InGa4As4Sb (Cm)

The starting structure is that of GaAs (F-43m), with 1/5 of the Ga replaced by In and 1/5 of the As replaced by Sb in one ordered arrangement.

Method
The DFT code relaxed the cell in HSE06, with the DFT code's soft PAW datasets, plane waves to 420 eV, Gaussian smearing of 0.02 eV. That geometry also served for r2SCAN+SOC. A copy was also relaxed with r2SCAN.

Computing times, on virtual CPUs of a shared AMD EPYC server
Method | k-points | One run
HSE06 | 7×7×7 | 82 s on 16 CPUs
r2SCAN | 7×7×7 | 2.7 min on 2 CPUs
r2SCAN+SOC | 7×7×7 | 2.3 min on 6 CPUs
HISS | 4×4×4 | 73 s on 4 CPUs
One run is the wall time to compute the 10-atom cell from scratch, at fixed geometry with those k-points, plus any analysis of its bands, orbitals and charges, which differs between methods.

Structure
The crystal is monoclinic (Cm). Its primitive cell in POSCAR format:
InGa4As4Sb
1.0
0 -4.141 0
-6.873 2.0705 0.0039
-1.8695 -2.0705 -8.8305
Ga As In Sb
4 4 1 1
Direct
0.9849 0.9764 0.0065
0.5979 0.4038 0.208
0.2043 0.8036 0.395
0.4128 0.6139 0.7882
0.3524 0.1457 0.441
0.9643 0.5729 0.6444
0.5382 0.9382 0.8619
0.7446 0.7451 0.2558
0.7995 0.2028 0.6037
0.151 0.3475 0.0455

In has 4 As at 2.61 to 2.64 Å.

Stability
At 0 K, PBEsol in a DFT program finds no imaginary vibration at the zone centre.

Properties
Property | Method and value
Band gap (eV) | HSE06 gives 0.69, r2SCAN gives 0.38, r2SCAN+SOC gives 0.26
Formation energy (eV/atom) | HSE06 gives −0.383, r2SCAN gives −0.382
Volume per atom (Å³) | HSE06 gives 25.14, r2SCAN gives 25.00
Harmonic-mean electron mass (m_e) | r2SCAN gives 0.031

The hybrid HISS in a DFT program disagrees on the band gap, giving 1.04 eV. PBEsol in a DFT program disagrees on the formation energy, giving −0.238 eV/atom.